Computed properties of La3RhAl3Ge2 (P-62m)

The starting structure is a calculated one from the Alexandria database (agm002195800).

Method
We optimised the atoms and lattice with plane-wave r2SCAN in our DFT code, keeping the symmetry. We then ran the hybrid HSE06 (our DFT code) on the result. For comparison we relaxed it with PBEsol (our DFT code) and the machine-learned potential PET-OMat-S.

Computing times, on virtual CPUs of a shared AMD EPYC server
Method | k-points | One run
r2SCAN (our DFT code) | 5×5×8 | 63 s on 1 CPU
r2SCAN (VASP) | 5×5×8 | not given
PBEsol (our DFT code) | 5×5×8 | 33 s on 1 CPU
r2SCAN+D3(BJ)-ATM+SOC (our DFT code) | 5×5×8 | 97 s on 2 CPUs
mBEEF (VASP) | 5×5×8 | not given
HSE06 (our DFT code) | 5×5×8 | 59 s on 6 CPUs
HISS (our DFT code) | 5×5×8 | 64 s on 6 CPUs
PET-OMat-S | n/a | under 1 s on 1 CPU
One run is the wall time to compute the 9-atom cell from scratch, at fixed geometry with those k-points, plus any analysis of its bands, orbitals and charges, which differs between methods.

HSE06 tends to make a metal's bands too wide and its moments too large, so a GGA is often nearer to measurement. The density of states is a broadened average over interpolated bands, and can be 20% or more from the value at the Fermi level itself.

Properties
Property | Method and value
Formation energy (eV/atom) | r2SCAN gives −0.850, PBEsol gives −0.796, PET-OMat-S gives −0.786
Volume per atom (Å³) | r2SCAN gives 22.57, PBEsol gives 21.75, PET-OMat-S gives 22.65
Bulk modulus (GPa) | PBEsol gives 83, PET-OMat-S gives 73
Density of states at E_F (states/eV per atom) | r2SCAN gives 0.33, HSE06 gives 0.22, PBEsol gives 0.38
Shear modulus (GPa) | PBEsol gives 49, PET-OMat-S gives 36
Debye temperature from elasticity (K) | PBEsol gives 331, PET-OMat-S gives 284
Highest phonon at Γ (cm⁻¹) | PBEsol gives 311, PET-OMat-S gives 287

It has no band gap in r2SCAN. It has none in HSE06 or HISS either. LDA in the program GPAW has no result, as it didn't converge within the allowed steps.

Stability
At 0 K, PBEsol finds no imaginary vibration at the zone centre.

Structure
{"space_group": "P-62m (No. 189)", "abc_angstrom": [7.298, 7.298, 4.403], "angles": [90, 90, 120], "sites": [["Al", "3g", 0, 0.2184, 0.5], ["Ge", "2d", 0.3333, 0.6667, 0.5], ["Rh", "1a", 0, 0, 0], ["La", "3f", 0, 0.5903, 0]]}